Relaxed structures: InGaNAs

Films of InGaNAs with (11-20) faces were cut to different thicknesses. Each has the bulk's composition, and bare surfaces. Indices refer to the conventional cell of the ordered crystal (R3m). The in-plane lattice was held at the bulk's, and all atoms relaxed.

InGaNAs (R3m), relaxed in PBE (VASP):
{"group": "R3m", "cell": {"a": 3.716, "c": 19.854}, "sites": [["As", "3a", 0, 0, 0.8855], ["Ga", "3a", 0, 0, 0.0133], ["In", "3a", 0, 0, 0.4806], ["N", "3a", 0, 0, 0.3706]]}

The (11-20) surface of InGaNAs (R3m), 3.7 Å film, relaxed in PBE (VASP):
8
Lattice="6.9572 0 0 -1.9849 6.1227 0 0 0 14.8581" pbc="T T F"
As 3.872 2.304 5.922
In 3.15 0.041 7.125
Ga 5.88 3.246 7.147
N -0.721 5.124 7.148
Ga 6.872 0.185 7.711
N 0.272 2.063 7.71
In 2.157 3.102 7.733
As 2.879 5.365 8.936

The (11-20) surface of InGaNAs (R3m), 5.6 Å film, relaxed in PBE (VASP):
12
Lattice="6.9572 0 0 -1.9849 6.1227 0 0 0 16.7162" pbc="T T F"
As 3.688 2.502 5.948
In 1.114 6.107 6.504
N -0.78 5.157 6.805
Ga -1.007 3.253 6.953
N 0.14 2.168 8.358
In 2.364 2.827 8.358
As 2.855 5.401 8.358
Ga -1.672 6.078 8.358
Ga -1.007 3.253 9.764
N -0.78 5.157 9.912
In 1.114 6.107 10.212
As 3.688 2.502 10.768

The (11-20) surface of InGaNAs (R3m), 7.4 Å film, relaxed in PBE (VASP):
16
Lattice="6.9572 0 0 -1.9849 6.1227 0 0 0 18.5743" pbc="T T F"
As 3.729 2.503 5.805
In 3.079 0.05 6.575
Ga 5.873 3.227 7.118
N -0.733 5.137 7.071
In 2.253 2.894 8.057
N 0.124 2.183 8.331
Ga 0.281 0.013 8.418
As 2.797 5.422 8.4
As 3.789 2.361 10.175
Ga -0.711 3.074 10.156
N -0.868 5.245 10.244
In 1.261 5.955 10.518
Ga 6.866 0.166 11.457
N 0.26 2.076 11.503
In 2.087 3.111 11.999
As 2.736 5.564 12.769
